Tetragonal Nb3TaCo4 from first principles

This crystal was built from Nb3WMo4 (P4/mmm) by replacing W by Ta, then replacing Mo by Co.

Structure relaxed by r2SCAN in our DFT code. Also run on that structure: MS-PBEl (VASP). Relaxed separately: PBEsol (our DFT code) and the machine-learned potential MACE-MPA-0.

Computing times, on virtual CPUs of a shared AMD EPYC server
Method | k-points | One run
r2SCAN (our DFT code) | 11×11×3 | 98 s on 1 CPU
PBEsol (our DFT code) | 11×11×3 | 72 s on 1 CPU
r2SCAN+SOC (VASP) | 11×11×3 | not given
MS-PBEl (VASP) | 11×11×3 | not given
r2SCAN (our DFT code, second run) | 11×11×3 | 1.9 min on 2 CPUs
MACE-MPA-0 | n/a | under 1 s on 1 CPU
One run is the wall time to compute the 8-atom cell from scratch, at fixed geometry with those k-points, plus any analysis of its bands, orbitals and charges, which differs between methods.

r2SCAN tends to overstate a metal's moments. MS-PBEl is a meta-GGA “made simple”, meant for molecules on metals. The density of states is a broadened average over interpolated bands, and can be 20% or more from the value at the Fermi level itself. Bulk Nb3TaCo4 was computed with parallel spins. At its relaxed geometry under PBEsol, the lower of two antiparallel starts ends within 15 meV per magnetic atom, so the true order is left open. A review of the runs doubts the bulk modulus and shear modulus from MACE-MPA-0, as this method may have relaxed the cell to another structure than the given one.

The crystal is tetragonal, P4/mmm (No. 123), with a = 3.078 Å, c = 12.318 Å. Its sites are Nb 1a (0, 0, 0), 2g (0, 0, 0.2501); Co 2h (1/2, 1/2, 0.1254), 2h (1/2, 1/2, 0.3773); Ta 1b (0, 0, 1/2).

Property | r2SCAN | PBEsol | MACE-MPA-0 | MS-PBEl
Formation energy (eV/atom) | −0.164 | −0.044 | −0.049 | n/a
Spin moment per atom (μB) | 0.91 | 0.84 | n/a | 0.92
Volume per atom (Å³) | 14.59 | 14.09 | 14.37 | n/a
Bulk modulus (GPa) | 203 | 210 | n/a | n/a
Density of states at E_F (states/eV per atom) | 0.36 | 0.96 | n/a | 0.43
Shear modulus (GPa) | 90 | n/a | n/a | n/a

It has no band gap in r2SCAN, and the states at the Fermi level are mainly Nb d and Co d.

At 0 K, PBEsol finds no imaginary vibration at the zone centre, though MACE-MPA-0 finds it unstable against strain.